Relaxed structures: LiTiWO5

A uniaxial stress strained LiTiWO5 along [001]. Positive strain is tensile. Indices refer to the conventional cell of the ordered crystal (Amm2). The atoms and the rest of the lattice relaxed, so that the only stress is the imposed one.

LiTiWO5 (Amm2), -1.5% uniaxial strain along [001], relaxed in PBEsol (VASP):
{"group": "Amm2", "cell": {"a": 10.123, "b": 3.807, "c": 9.563}, "sites": [["Li", "2a", 0, 0, 0.1834], ["Li", "2b", 0.5, 0, 0.8119], ["O", "2a", 0, 0, 0.7989], ["O", "2b", 0.5, 0, 0.2097], ["O", "4c", 0.1353, 0, 0.0442], ["O", "4c", 0.1968, 0, 0.3229], ["O", "4c", 0.296, 0, 0.6818], ["O", "4c", 0.3629, 0, 0.952], ["Ti", "4c", 0.3276, 0, 0.1361], ["W", "4c", 0.1836, 0, 0.861]]}

LiTiWO5 (Amm2), -0.75% uniaxial strain along [001], relaxed in PBEsol (VASP):
{"group": "Amm2", "cell": {"a": 10.112, "b": 3.795, "c": 9.635}, "sites": [["Li", "2a", 0, 0, 0.1821], ["Li", "2b", 0.5, 0, 0.8123], ["O", "2a", 0, 0, 0.801], ["O", "2b", 0.5, 0, 0.2086], ["O", "4c", 0.1354, 0, 0.0439], ["O", "4c", 0.1973, 0, 0.3223], ["O", "4c", 0.2956, 0, 0.6823], ["O", "4c", 0.3631, 0, 0.9524], ["Ti", "4c", 0.3275, 0, 0.1353], ["W", "4c", 0.1839, 0, 0.8618]]}

LiTiWO5 (Amm2), +0.75% uniaxial strain along [001], relaxed in PBEsol (VASP):
{"group": "Amm2", "cell": {"a": 10.09, "b": 3.772, "c": 9.781}, "sites": [["Li", "2a", 0, 0, 0.1797], ["Li", "2b", 0.5, 0, 0.8129], ["O", "2a", 0, 0, 0.805], ["O", "2b", 0.5, 0, 0.2065], ["O", "4c", 0.1358, 0, 0.0433], ["O", "4c", 0.1984, 0, 0.3212], ["O", "4c", 0.2949, 0, 0.6831], ["O", "4c", 0.3636, 0, 0.9532], ["Ti", "4c", 0.3271, 0, 0.1338], ["W", "4c", 0.1844, 0, 0.8633]]}

LiTiWO5 (Amm2), +1.5% uniaxial strain along [001], relaxed in PBEsol (VASP):
{"group": "Amm2", "cell": {"a": 10.078, "b": 3.761, "c": 9.854}, "sites": [["Li", "2a", 0, 0, 0.1785], ["Li", "2b", 0.5, 0, 0.8132], ["O", "2a", 0, 0, 0.8067], ["O", "2b", 0.5, 0, 0.2055], ["O", "4c", 0.136, 0, 0.043], ["O", "4c", 0.1989, 0, 0.3208], ["O", "4c", 0.2945, 0, 0.6835], ["O", "4c", 0.3638, 0, 0.9537], ["Ti", "4c", 0.3269, 0, 0.1331], ["W", "4c", 0.1847, 0, 0.864]]}

LiTiWO5 (Amm2), +1.5% uniaxial strain along [001], other dimensions held, relaxed in PBEsol (VASP):
{"group": "Amm2", "cell": {"a": 10.102, "b": 3.782, "c": 9.854}, "sites": [["Li", "2a", 0, 0, 0.1781], ["Li", "2b", 0.5, 0, 0.8138], ["O", "2a", 0, 0, 0.8061], ["O", "2b", 0.5, 0, 0.2047], ["O", "4c", 0.1361, 0, 0.0424], ["O", "4c", 0.1985, 0, 0.3214], ["O", "4c", 0.2945, 0, 0.684], ["O", "4c", 0.3631, 0, 0.9538], ["Ti", "4c", 0.3267, 0, 0.1336], ["W", "4c", 0.1846, 0, 0.8634]]}
